Computed properties of Sc2OSeTe (P1)

Sc2OSeTe was built from Bi2OSeTe (R3m; itself made from Sb2SeTe2 by substitution) by replacing Bi by Sc, then rearranging the Se and Te atoms into a pattern of space group P1.

VASP relaxed the cell in PBEsol, with PBE PAW potentials (O, Sc_sv, Se, Te), a 520 eV cutoff, Gaussian smearing of 0.1 eV. A copy was also relaxed with the machine-learned potential MACE-MPA-0.

Computing times, on virtual CPUs of a shared server
Method | k-points | One run
PBEsol (VASP) | 6×6×4 | 2.5 min on 16 CPUs
LAK (VASP) | 6×6×4 | 9.6 min on 16 CPUs
MACE-MPA-0 | n/a | under 1 s on 1 CPU
One run is the wall time to compute the 15-atom cell from scratch, at fixed geometry with those k-points, plus any analysis of its bands, orbitals and charges, which differs between methods.

The density of states is a broadened average over interpolated bands, and can be 20% or more from the value at the Fermi level itself.

The crystal is triclinic (P1). Its primitive cell in POSCAR format:
Sc2OSeTe
1.0
-5.4695 3.1784 0.0412
5.4688 3.1774 -0.0411
-1.7591 -1.0591 -8.3624
O Se Te Sc
3 3 3 6
Direct
0.6901 0.09 0.1945
0.0113 0.7199 0.1936
0.3168 0.3975 0.194
0.9858 0.505 0.5215
0.9987 0.2912 0.9006
0.3344 0.9681 0.9092
0.3314 0.1654 0.4853
0.6593 0.8212 0.4837
0.6616 0.6357 0.9251
0.6685 0.2286 0.7102
0.0065 0.9035 0.7099
0.3107 0.5668 0.7102
0.0076 0.0654 0.1747
0.3415 0.7352 0.1867
0.676 0.4066 0.2008

At 0 K, MACE-MPA-0 finds no imaginary vibration in a supercell of 60 atoms. In PBEsol another ordering, of space group Cm, lies 33 meV/atom lower.

Property | PBEsol | MACE-MPA-0
Formation energy (eV/atom) | −1.989 | −2.000
Volume per atom (Å³) | 19.41 | 20.15
Bulk modulus (GPa) | n/a | 46
Density of states within 0.4 eV of E_F (states/eV per atom) | 0.15 | n/a

It has no band gap in PBEsol, and the states at the Fermi level are mainly Sc d and Te p.